Orthorhombic Zr2MnIr2CuAl2 from first principles

Zr2MnIr2CuAl2 was derived from Zr2MnIr2CuAl2 (P-4m2) by rearranging the Cu and Ir atoms into a pattern of space group Fmm2.

Structure relaxed by r2SCAN in the program VASP. Relaxed separately: PBEsol (VASP) and the machine-learned potential PET-OMat-S.

Computing times, on virtual CPUs of a shared Intel Xeon server
Method | k-points | One run
r2SCAN (VASP) | 5×5×5 | not given
r2SCAN (GPAW) | 5×5×5 | 25 min on 8 CPUs
PBEsol (VASP) | 5×5×5 | not given
MS-PBEl (VASP) | 5×5×5 | not given
PET-OMat-S | n/a | under 1 s on 1 CPU
One run is the wall time to compute the 16-atom cell from scratch, at fixed geometry with those k-points, plus any analysis of its bands, orbitals and charges, which differs between methods.

The properties listed below are for a state with no moment on Mn. The formation energy's elemental references include antiferromagnetic fcc Mn. The density of states is a broadened average over interpolated bands, and can be 20% or more from the value at the Fermi level itself.

Orthorhombic, Fmm2 (No. 42), with a = 8.713 Å, b = 8.795 Å, c = 12.662 Å
Al 8d (0.250, 0, 0.1214), 8c (0, 0.246, 0.3784)
Mn 8b (1/4, 1/4, 0.4997)
Cu 4a (0, 0, 0.7419), 4a (0, 0, 0.0068)
Ir 4a (0, 0, 0.2523), 4a (0, 0, 0.4988), 8b (1/4, 1/4, 0.2504)
Zr 8d (0.258, 0, 0.3794), 8c (0, 0.250, 0.1207)

Property | Method and value
Formation energy (eV/atom) | r2SCAN gives −0.636, PBEsol gives −0.604, PET-OMat-S gives −0.601
Volume per atom (Å³) | r2SCAN gives 15.16, PBEsol gives 14.91, PET-OMat-S gives 15.36
Bulk modulus (GPa) | PET-OMat-S gives 162
Density of states within 0.4 eV of E_F (states/eV per atom) | r2SCAN gives 0.42, PBEsol gives 0.55

It has no band gap in r2SCAN.

At 0 K, PET-OMat-S finds no imaginary vibration in a supercell of 64 atoms. In r2SCAN another ordering, of space group P-4m2, lies 53 meV/atom lower.